Relaxed structures: HfZrO4

In HfZrO4, every Zr atom was replaced by Ti or Sn. Each began in the structure of HfZrO4, and the atoms and the lattice relaxed within its symmetry.

HfZrO4 (Pm), relaxed in PBEsol (our DFT code):
{"group": "Pm", "cell": {"a": 3.778, "b": 3.431, "c": 5.157, "beta": 90.2}, "sites": [["Hf", "1b", 0.5001, 0.5, 0.2372], ["O", "1a", 0.3497, 0, 0.4313], ["O", "1a", 0.4916, 0, 0.9472], ["O", "1b", 0.8465, 0.5, 0.5673], ["O", "1b", 0.9919, 0.5, 0.056], ["Zr", "1a", 0.9992, 0, 0.761]]}

HfZrO4 (Pm), relaxed in LDA (VASP):
{"group": "Pm", "cell": {"a": 3.757, "b": 3.399, "c": 5.1, "beta": 90.22}, "sites": [["Hf", "1b", 0.5009, 0.5, 0.2365], ["O", "1a", 0.3484, 0, 0.4318], ["O", "1a", 0.4932, 0, 0.95], ["O", "1b", 0.843, 0.5, 0.5649], ["O", "1b", 0.9931, 0.5, 0.0555], ["Zr", "1a", 0.0003, 0, 0.7613]]}

HfZrO4 (Pm), relaxed in r2SCAN (our DFT code):
{"group": "Pm", "cell": {"a": 3.768, "b": 3.458, "c": 5.194, "beta": 90.25}, "sites": [["Hf", "1b", 0.4968, 0.5, 0.2383], ["O", "1a", 0.357, 0, 0.4307], ["O", "1a", 0.4883, 0, 0.9458], ["O", "1b", 0.8529, 0.5, 0.5673], ["O", "1b", 0.9887, 0.5, 0.058], ["Zr", "1a", 0.9953, 0, 0.7599]]}

HfZrO4 (Pm), relaxed in HSE06 (our DFT code):
{"group": "Pm", "cell": {"a": 3.761, "b": 3.453, "c": 5.182, "beta": 90.22}, "sites": [["Hf", "1b", 0.4958, 0.5, 0.2383], ["O", "1a", 0.3572, 0, 0.432], ["O", "1a", 0.4881, 0, 0.9459], ["O", "1b", 0.8546, 0.5, 0.5673], ["O", "1b", 0.9886, 0.5, 0.0564], ["Zr", "1a", 0.9947, 0, 0.7599]]}

HfZrO4 (Pm), relaxed in HSEsol (our DFT code):
{"group": "Pm", "cell": {"a": 3.747, "b": 3.426, "c": 5.133, "beta": 90.22}, "sites": [["Hf", "1b", 0.4973, 0.5, 0.2378], ["O", "1a", 0.3542, 0, 0.4331], ["O", "1a", 0.4897, 0, 0.9477], ["O", "1b", 0.8515, 0.5, 0.566], ["O", "1b", 0.9901, 0.5, 0.0549], ["Zr", "1a", 0.9961, 0, 0.7605]]}

HfZrO4 (Pm), relaxed in WC (SIESTA):
{"group": "Pm", "cell": {"a": 3.737, "b": 3.469, "c": 5.175, "beta": 90.27}, "sites": [["Hf", "1b", 0.4935, 0.5, 0.2396], ["O", "1a", 0.3647, 0, 0.4344], ["O", "1a", 0.4847, 0, 0.9485], ["O", "1b", 0.8597, 0.5, 0.563], ["O", "1b", 0.9849, 0.5, 0.0562], ["Zr", "1a", 0.9916, 0, 0.7584]]}

HfTiO4 (Pm), relaxed in PBEsol (our DFT code):
{"group": "Pm", "cell": {"a": 3.739, "b": 3.268, "c": 4.995, "beta": 90.02}, "sites": [["Hf", "1b", 0.5048, 0.5, 0.7678], ["O", "1a", 0.3225, 0, 0.5601], ["O", "1a", 0.4935, 0, 0.0652], ["O", "1b", 0.8465, 0.5, 0.4168], ["O", "1b", 0.9989, 0.5, 0.9497], ["Ti", "1a", 0.0128, 0, 0.2404]]}

HfTiO4 (Pm), relaxed in LDA (VASP):
{"group": "Pm", "cell": {"a": 3.721, "b": 3.235, "c": 4.931, "beta": 90.05}, "sites": [["Hf", "1b", 0.507, 0.5, 0.7683], ["O", "1a", 0.3193, 0, 0.5597], ["O", "1a", 0.4969, 0, 0.0628], ["O", "1b", 0.0016, 0.5, 0.9508], ["O", "1b", 0.8409, 0.5, 0.4191], ["Ti", "1a", 0.0133, 0, 0.2392]]}

HfTiO4 (Pm), relaxed in r2SCAN (our DFT code):
{"group": "Pm", "cell": {"a": 3.724, "b": 3.291, "c": 5.038, "beta": 90.12}, "sites": [["Hf", "1b", 0.4999, 0.5, 0.7669], ["O", "1a", 0.3294, 0, 0.5617], ["O", "1a", 0.49, 0, 0.0675], ["O", "1b", 0.8538, 0.5, 0.4157], ["O", "1b", 0.9948, 0.5, 0.9471], ["Ti", "1a", 0.0111, 0, 0.2411]]}

HfTiO4 (Pm), relaxed in HSE06 (our DFT code):
{"group": "Pm", "cell": {"a": 3.715, "b": 3.287, "c": 5.025, "beta": 90.25}, "sites": [["Hf", "1b", 0.4988, 0.5, 0.7669], ["O", "1a", 0.3287, 0, 0.5605], ["O", "1a", 0.49, 0, 0.0677], ["O", "1b", 0.8556, 0.5, 0.4153], ["O", "1b", 0.9949, 0.5, 0.9488], ["Ti", "1a", 0.0109, 0, 0.2409]]}

HfTiO4 (Pm), relaxed in HSEsol (our DFT code):
{"group": "Pm", "cell": {"a": 3.706, "b": 3.256, "c": 4.966, "beta": 90.23}, "sites": [["Hf", "1b", 0.5028, 0.5, 0.767], ["O", "1a", 0.323, 0, 0.5592], ["O", "1a", 0.4938, 0, 0.0658], ["O", "1b", 0.8492, 0.5, 0.4169], ["O", "1b", 0.9987, 0.5, 0.9513], ["Ti", "1a", 0.0115, 0, 0.2399]]}

HfSnO4 (Pm), unstable to distortion according to a learned potential, relaxed in PBEsol (our DFT code):
{"group": "Pm", "cell": {"a": 3.729, "b": 3.475, "c": 5.452, "beta": 100.3}, "sites": [["Hf", "1b", 0.3831, 0.5, 0.7643], ["O", "1a", 0.4277, 0, 0.5825], ["O", "1a", 0.462, 0, 0.0662], ["O", "1b", 0.9342, 0.5, 0.9302], ["O", "1b", 0.9625, 0.5, 0.4219], ["Sn", "1a", 0.0096, 0, 0.2348]]}

HfSnO4 (Pm), unstable to distortion according to a learned potential, relaxed in r2SCAN (our DFT code):
{"group": "Pm", "cell": {"a": 3.724, "b": 3.483, "c": 5.458, "beta": 100.28}, "sites": [["Hf", "1b", 0.3831, 0.5, 0.7639], ["O", "1a", 0.4263, 0, 0.5829], ["O", "1a", 0.4625, 0, 0.0694], ["O", "1b", 0.934, 0.5, 0.9296], ["O", "1b", 0.9636, 0.5, 0.4189], ["Sn", "1a", 0.0094, 0, 0.2353]]}

HfSnO4 (Pm), unstable to distortion according to a learned potential, relaxed in HSE06 (our DFT code):
{"group": "Pm", "cell": {"a": 3.724, "b": 3.482, "c": 5.467, "beta": 100.73}, "sites": [["Hf", "1b", 0.3806, 0.5, 0.7648], ["O", "1a", 0.4238, 0, 0.5845], ["O", "1a", 0.4627, 0, 0.0708], ["O", "1b", 0.9326, 0.5, 0.9291], ["O", "1b", 0.9675, 0.5, 0.4156], ["Sn", "1a", 0.0118, 0, 0.2352]]}

HfSnO4 (Pm), unstable to distortion according to a learned potential, relaxed in HSEsol (our DFT code):
{"group": "Pm", "cell": {"a": 3.695, "b": 3.454, "c": 5.398, "beta": 100.21}, "sites": [["Hf", "1b", 0.3842, 0.5, 0.7642], ["O", "1a", 0.4268, 0, 0.5806], ["O", "1a", 0.4618, 0, 0.0686], ["O", "1b", 0.9348, 0.5, 0.9319], ["O", "1b", 0.9628, 0.5, 0.4194], ["Sn", "1a", 0.0085, 0, 0.2353]]}

HfTiO4 (Pm), held on the lattice of HfZrO4, relaxed in PBEsol (our DFT code):
{"group": "Pm", "cell": {"a": 3.778, "b": 3.431, "c": 5.157, "beta": 90.2}, "sites": [["Hf", "1b", 0.4814, 0.5, 0.2333], ["O", "1a", 0.3519, 0, 0.4319], ["O", "1a", 0.4701, 0, 0.9264], ["O", "1b", 0.8829, 0.5, 0.591], ["O", "1b", 0.9765, 0.5, 0.064], ["Ti", "1a", 0.0162, 0, 0.7533]]}

HfTiO4 (Pm), held on the lattice of HfZrO4, relaxed in LDA (VASP):
{"group": "Pm", "cell": {"a": 3.757, "b": 3.399, "c": 5.1, "beta": 90.23}, "sites": [["Hf", "1b", 0.4886, 0.5, 0.2332], ["O", "1a", 0.3444, 0, 0.4335], ["O", "1a", 0.4777, 0, 0.9315], ["O", "1b", 0.8708, 0.5, 0.5871], ["O", "1b", 0.9833, 0.5, 0.0601], ["Ti", "1a", 0.0142, 0, 0.7546]]}

HfTiO4 (Pm), held on the lattice of HfZrO4, relaxed in r2SCAN (our DFT code):
{"group": "Pm", "cell": {"a": 3.768, "b": 3.458, "c": 5.194, "beta": 90.25}, "sites": [["Hf", "1b", 0.4734, 0.5, 0.2345], ["O", "1a", 0.3608, 0, 0.4295], ["O", "1a", 0.4643, 0, 0.9226], ["O", "1b", 0.8945, 0.5, 0.5928], ["O", "1b", 0.9697, 0.5, 0.0683], ["Ti", "1a", 0.0162, 0, 0.7523]]}

HfTiO4 (Pm), held on the lattice of HfZrO4, relaxed in HSE06 (our DFT code):
{"group": "Pm", "cell": {"a": 3.761, "b": 3.453, "c": 5.182, "beta": 90.22}, "sites": [["Hf", "1b", 0.4685, 0.5, 0.2338], ["O", "1a", 0.3619, 0, 0.4309], ["O", "1a", 0.4604, 0, 0.922], ["O", "1b", 0.9013, 0.5, 0.5941], ["O", "1b", 0.9665, 0.5, 0.0684], ["Ti", "1a", 0.0204, 0, 0.7508]]}

HfTiO4 (Pm), held on the lattice of HfZrO4, relaxed in HSEsol (our DFT code):
{"group": "Pm", "cell": {"a": 3.747, "b": 3.426, "c": 5.134, "beta": 90.22}, "sites": [["Hf", "1b", 0.4772, 0.5, 0.2343], ["O", "1a", 0.3533, 0, 0.4329], ["O", "1a", 0.4675, 0, 0.925], ["O", "1b", 0.8894, 0.5, 0.5914], ["O", "1b", 0.9739, 0.5, 0.0638], ["Ti", "1a", 0.0176, 0, 0.7527]]}
